SrY3Zn2 (P4/mmm)

SrY3Zn2 was derived from SrCa3Zn2 (P4/mmm) by replacing Ca by Y.

Method
r2SCAN: meta-GGA DFT (our DFT code), gave the structure
PBEsol: plane-wave DFT (our DFT code), relaxed for itself

Computing times, on virtual CPUs of a shared AMD EPYC server
Method | k-points | One run
r2SCAN (our DFT code) | 10×10×3 | 52 s on 1 CPU
PBEsol (our DFT code) | 10×10×3 | 27 s on 1 CPU
SCAN+rVV10 (VASP) | 10×10×3 | not given
revTPSS (VASP) | 10×10×3 | not given
HSE06 (our DFT code) | 8×8×3 | 68 s on 4 CPUs
HSE03+SOC (our DFT code) | 8×8×3 | 4.4 min on 12 CPUs
One run is the wall time to compute the 6-atom cell from scratch, at fixed geometry with those k-points, plus any analysis of its bands, orbitals and charges, which differs between methods.

The plasma energy is the unscreened one, from the bands' slopes on the Fermi surface, which was sampled on a fine grid of its own, and not on the k-mesh. It is not the plasmon's energy, which is shifted by transitions between bands. Among metals that have been measured, Drude fits to optical data mostly come within 10% of such values for simple and noble metals. They are up to about 40% lower for transition metals and their compounds, and lower still for strongly correlated ones. The mean over directions is a root mean square. The resistivity is only the part that phonons cause in a perfect, ordered crystal, by the Boltzmann equation with harmonic phonons and no thermal expansion. In tests, half of 74 compounds measured 1.1 to 2 times r2SCAN's value, or 1.2 to 2.1 times PBEsol's, in part from their defects. A quarter measured more, carbides often several times as much, and a few about a third less than was computed. With a mean free path under about 3 nm a real metal's resistivity begins to saturate. That is left out, and may be why PBEsol puts titanium's and vanadium's about 25% high. Vanadium's is 60% high in r2SCAN, which makes its coupling too strong. The mean over directions is the inverse of the mean conductivity, and is near a polycrystal's value.

Structure
Tetragonal, P4/mmm (No. 123), with a = 3.617 Å, c = 13.253 Å
Y 1d (1/2, 1/2, 1/2), 2h (1/2, 1/2, 0.2398)
Zn 2g (0, 0, 0.3687)
Sr 1a (0, 0, 0)

Properties
Formation energy (eV/atom): r2SCAN gives −0.184, PBEsol gives −0.160
Volume per atom (Å³): r2SCAN gives 28.90, PBEsol gives 27.30
Resistivity from phonons at 300 K (mean over directions), in μΩ cm: r2SCAN gives 94.7, PBEsol gives 99.8
Drude plasma energy (mean over directions), in eV: r2SCAN gives 2.99, PBEsol gives 2.82

It has no band gap in r2SCAN, and the states at the Fermi level are mainly Y d. It has none in HSE06 or HSE03+SOC either.

Stability
At 0 K, r2SCAN finds no imaginary vibration in a supercell of 192 atoms.